Relaxed structures: Hf4ZrS4Se6

The amount of Sb in a sheet of Hf4ZrS4Se6 was varied, by putting it in place of one Se atom (site 4 of 6) in cells of 30 and 15 atoms. In each cell the atoms and the in-plane lattice relaxed.

A sheet of Hf4ZrS4Se6, relaxed in r2SCAN:
15
Lattice="16.2433 -0.0013 0 -0.4289 3.7093 0 0 0 16.3078" pbc="T T F"
Se 10.652 1.232 6.53
Se 4.283 0.495 6.587
Se 13.716 3.465 6.563
S 0.845 1.977 6.819
S 7.254 2.718 6.764
Hf 12.8 1.48 8.128
Hf 9.392 2.965 8.113
Hf 0.009 0.001 8.172
Hf 6.424 0.743 8.166
Zr 3.008 2.227 8.206
S 11.531 3.213 9.484
S 5.168 2.477 9.567
Se 8.578 0.992 9.726
Se 14.903 1.723 9.738
Se 2.139 0.247 9.792

A sheet of Hf4ZrS4Se6, relaxed in PBEsol:
15
Lattice="15.9725 -0.0044 0 -0.4225 3.6536 0 0 0 16.3078" pbc="T T F"
Se 10.479 1.212 6.518
Se 13.484 3.41 6.546
Se 4.208 0.487 6.572
S 7.129 2.676 6.747
S 0.832 1.947 6.798
Hf 12.588 1.456 8.136
Hf 9.234 2.919 8.115
Hf 0.009 0.001 8.164
Hf 6.314 0.73 8.165
Zr 2.956 2.193 8.205
S 11.34 3.162 9.506
S 5.081 2.439 9.583
Se 8.434 0.975 9.743
Se 2.102 0.243 9.803
Se 14.661 1.695 9.755

Sb substituting for Se (site 4 of 6) in a sheet of Hf4ZrS4Se6, 8.33% Sb, spin-polarized, relaxed in r2SCAN:
30
Lattice="16.2479 0.0088 0 -0.8535 7.3829 0 0 0 16.3078" pbc="T T F"
Sb 10.705 1.241 6.16
Se 10.26 4.93 6.5
Se 4.269 0.493 6.576
Se 13.726 3.456 6.596
Se 3.846 4.185 6.574
Se 13.299 7.151 6.596
S 0.838 1.969 6.84
S 7.259 2.705 6.751
S 0.406 5.661 6.84
S 6.831 6.404 6.752
Hf 6.411 0.74 8.138
Hf 9.388 2.958 8.14
Hf 5.989 4.435 8.138
Hf 8.961 6.65 8.14
Hf 0.006 0.006 8.207
Hf 12.804 1.48 8.202
Zr 3.013 2.216 8.209
Hf -0.42 3.69 8.206
Hf 12.39 5.172 8.152
Zr 2.574 5.904 8.213
S 11.519 3.212 9.514
S 11.094 6.883 9.514
S 5.174 2.47 9.562
S 4.748 6.158 9.559
Se 8.567 0.991 9.726
Se 8.148 4.681 9.722
Se 2.156 0.248 9.811
Se 14.927 1.729 9.788
Se 1.727 3.938 9.81
Se 14.481 5.418 9.777

Sb substituting for Se (site 4 of 6) in a sheet of Hf4ZrS4Se6, 8.33% Sb, spin-polarized, relaxed in PBEsol:
30
Lattice="15.9409 0.0059 0 -0.8386 7.2664 0 0 0 16.3078" pbc="T T F"
Sb 10.521 1.227 6.186
Se 4.192 0.481 6.532
Se 3.775 4.116 6.527
Se 10.074 4.853 6.505
Se 13.445 3.39 6.589
Se 13.02 7.039 6.593
S 7.134 2.657 6.726
S 6.713 6.307 6.726
S 0.809 1.939 6.806
S 0.378 5.573 6.802
Hf 6.284 0.726 8.125
Hf 5.878 4.364 8.122
Hf 0.011 0.008 8.197
Zr 2.957 2.183 8.174
Hf 9.211 2.909 8.157
Hf -0.416 3.633 8.198
Hf 12.157 5.088 8.181
Zr 2.522 5.806 8.181
Hf 8.789 6.542 8.158
Hf 12.566 1.452 8.251
S 5.07 2.431 9.56
S 11.3 3.166 9.566
S 4.653 6.058 9.557
S 10.883 6.764 9.567
Se 7.983 4.603 9.747
Se 2.125 0.243 9.802
Se 8.391 0.973 9.752
Se 14.66 1.706 9.819
Se 1.705 3.872 9.8
Se 14.224 5.334 9.804

Sb substituting for Se (site 4 of 6) in a sheet of Hf4ZrS4Se6, 16.7% Sb, spin-polarized, relaxed in r2SCAN:
15
Lattice="16.318 0.0263 0 -0.4246 3.6719 0 0 0 16.3078" pbc="T T F"
Sb 10.768 1.245 6.13
Se 4.275 0.494 6.588
Se 13.809 3.457 6.624
S 7.27 2.701 6.744
S 0.845 1.958 6.865
Hf 6.432 0.744 8.136
Hf 9.411 2.949 8.128
Hf 0.019 0.002 8.239
Hf 12.895 1.491 8.216
Zr 3.023 2.21 8.235
S 11.551 3.196 9.503
S 5.198 2.462 9.571
Se 8.598 0.994 9.714
Se 2.166 0.25 9.842
Se 14.993 1.734 9.82

Sb substituting for Se (site 4 of 6) in a sheet of Hf4ZrS4Se6, 16.7% Sb, spin-polarized, relaxed in PBEsol:
15
Lattice="15.9656 0.0136 0 -0.4182 3.6165 0 0 0 16.3078" pbc="T T F"
Sb 10.551 1.22 6.194
Se 4.195 0.485 6.497
Se 13.432 3.386 6.649
S 7.166 2.661 6.703
S 0.788 1.924 6.798
Hf 6.303 0.729 8.088
Zr 2.956 2.174 8.148
Hf 0.013 0.002 8.21
Hf 9.218 2.898 8.192
Hf 12.611 1.458 8.324
S 5.078 2.42 9.524
S 11.294 3.138 9.628
Se 2.141 0.248 9.788
Se 8.376 0.969 9.756
Se 14.711 1.701 9.857
